Relaxed structures: MgSnPAs

Superlattices of MgSnPAs and MgSnSbAs were built with (001) interfaces. Each has n planes of P and then n of Sb, and n was varied. Indices refer to the conventional cell of the ordered crystal (Cc). On the tetragonal axes of the simpler crystal in which Mg and Sn aren't told apart, (001) is of the type {001}. Each stands free: its atoms and lattice relaxed, so the two kinds of layer share one in-plane lattice. The two pure crystals are given unstrained, in the same structure.

MgSnPAs (Cc), relaxed in PBEsol (VASP):
{"group": "Cc", "cell": {"a": 8.468, "b": 8.469, "c": 7.186, "beta": 125.75}, "sites": [["As", "4a", 0.3679, 0.3771, 0.7507], ["Mg", "4a", 0.4994, 0.3658, 0.5002], ["P", "4a", 0.3685, 0.1216, 0.2493], ["Sn", "4a", 0.4883, 0.1215, 0.9999]]}

MgSnPAs (Cc), relaxed in r2SCAN (VASP):
{"group": "Cc", "cell": {"a": 8.472, "b": 8.473, "c": 7.203, "beta": 125.71}, "sites": [["As", "4a", 0.3678, 0.3765, 0.7505], ["Mg", "4a", 0.4991, 0.3669, 0.5001], ["P", "4a", 0.3688, 0.122, 0.2495], ["Sn", "4a", 0.4884, 0.1214, 0]]}

Mg2Sn2SbPAs2 (P1), 1 + 1 superlattice, relaxed in PBEsol (VASP):
8
Lattice="6.2059 0.0005 -0.0471 0.0001 6.0827 0.0026 -3.1231 -3.0135 6.0259" pbc="T T T"
Sn 2.199 3.808 0.016
Mg 5.529 0.686 0.121
P 0.804 2.275 1.495
As 3.783 5.315 1.477
Mg -0.887 3.633 2.844
Sn 2.295 0.827 2.957
Sb 0.703 -0.858 4.498
As 3.809 2.332 4.474

Mg2Sn2SbPAs2 (P1), 1 + 1 superlattice, relaxed in r2SCAN (VASP):
8
Lattice="6.1993 0.0006 -0.0427 0.0002 6.1076 -0.0001 -3.1154 -3.0286 6.0451" pbc="T T T"
Sn 2.195 3.822 0.024
Mg 5.517 0.686 0.108
P 0.793 2.279 1.499
As 3.787 5.332 1.482
Mg -0.882 3.654 2.87
Sn 2.299 0.832 2.959
Sb 0.71 -0.849 4.513
As 3.811 2.328 4.491

Mg2Sn2SbPAs2 (P1), 2 + 2 superlattice, relaxed in HSE06 (VASP):
16
Lattice="0.0001 -6.1546 0.0153 -6.1445 -0.0003 0.0276 0.0024 -0.0219 -12.0114" pbc="T T T"
Sn -3.83 -2.373 -11.986
P -5.262 -3.926 -10.573
As -2.289 -0.807 -10.579
Mg -0.781 -2.495 -9.245
Sn -3.793 -5.397 -9.097
As -2.306 -3.846 -7.586
Sb -5.425 -0.849 -7.555
Sn -0.861 -5.358 -5.987
Mg -3.933 -2.585 -5.984
As -5.49 -3.922 -4.363
Sb -2.51 -0.795 -4.424
Sn -0.832 -2.377 -2.878
Mg -3.956 -5.291 -2.719
P -2.315 -3.826 -1.388
As -5.429 -0.86 -1.389
Mg -0.763 -5.346 0.013

Mg2Sn2SbPAs2 (P1), 2 + 2 superlattice, relaxed in PBEsol (VASP):
16
Lattice="0 -6.1521 0.0129 -6.139 -0.0004 0.0309 0.0089 -0.0266 -11.9952" pbc="T T T"
Sn -3.811 -2.369 -11.967
P -5.234 -3.941 -10.564
As -2.257 -0.806 -10.562
Mg -0.753 -2.512 -9.259
Sn -3.768 -5.401 -9.073
As -2.285 -3.823 -7.581
Sb -5.419 -0.86 -7.542
Sn -0.872 -5.369 -5.979
Mg -3.943 -2.619 -5.976
Sb -2.557 -0.791 -4.423
As -5.492 -3.938 -4.345
Sn -0.845 -2.362 -2.891
Mg -3.953 -5.274 -2.684
P -2.303 -3.82 -1.382
As -5.431 -0.856 -1.385
Mg -0.754 -5.331 0.009

Mg2Sn2SbPAs2 (P1), 2 + 2 superlattice, relaxed in r2SCAN (VASP):
16
Lattice="0.0002 -6.1605 0.0143 -6.1498 -0.0002 0.0269 0.0009 -0.0239 -12.0383" pbc="T T T"
Sn -3.834 -2.376 -12.013
P -5.275 -3.933 -10.599
As -2.283 -0.81 -10.604
Mg -0.785 -2.502 -9.269
Sn -3.797 -5.405 -9.119
As -2.309 -3.843 -7.606
Sb -5.433 -0.859 -7.573
Sn -0.863 -5.362 -6.001
Mg -3.936 -2.593 -5.998
As -5.486 -3.928 -4.373
Sb -2.521 -0.797 -4.434
Sn -0.829 -2.377 -2.886
Mg -3.96 -5.295 -2.723
P -2.317 -3.835 -1.393
As -5.435 -0.852 -1.39
Mg -0.766 -5.349 0.012

MgSnSbAs (Cc), relaxed in PBEsol (VASP):
{"group": "Cc", "cell": {"a": 8.941, "b": 8.937, "c": 7.557, "beta": 125.34}, "sites": [["As", "4a", 0.37, 0.1238, 0.7488], ["Mg", "4a", 0.2284, 0.3593, 0.4995], ["Sb", "4a", 0.3703, 0.3776, 0.2513], ["Sn", "4a", 0.2554, 0.1159, 0.0003]]}

MgSnSbAs (Cc), relaxed in r2SCAN (VASP):
{"group": "Cc", "cell": {"a": 8.954, "b": 8.953, "c": 7.589, "beta": 125.37}, "sites": [["As", "4a", 0.3699, 0.1242, 0.7491], ["Mg", "4a", 0.2287, 0.3596, 0.4996], ["Sb", "4a", 0.3698, 0.3772, 0.251], ["Sn", "4a", 0.2555, 0.1153, 0.0002]]}
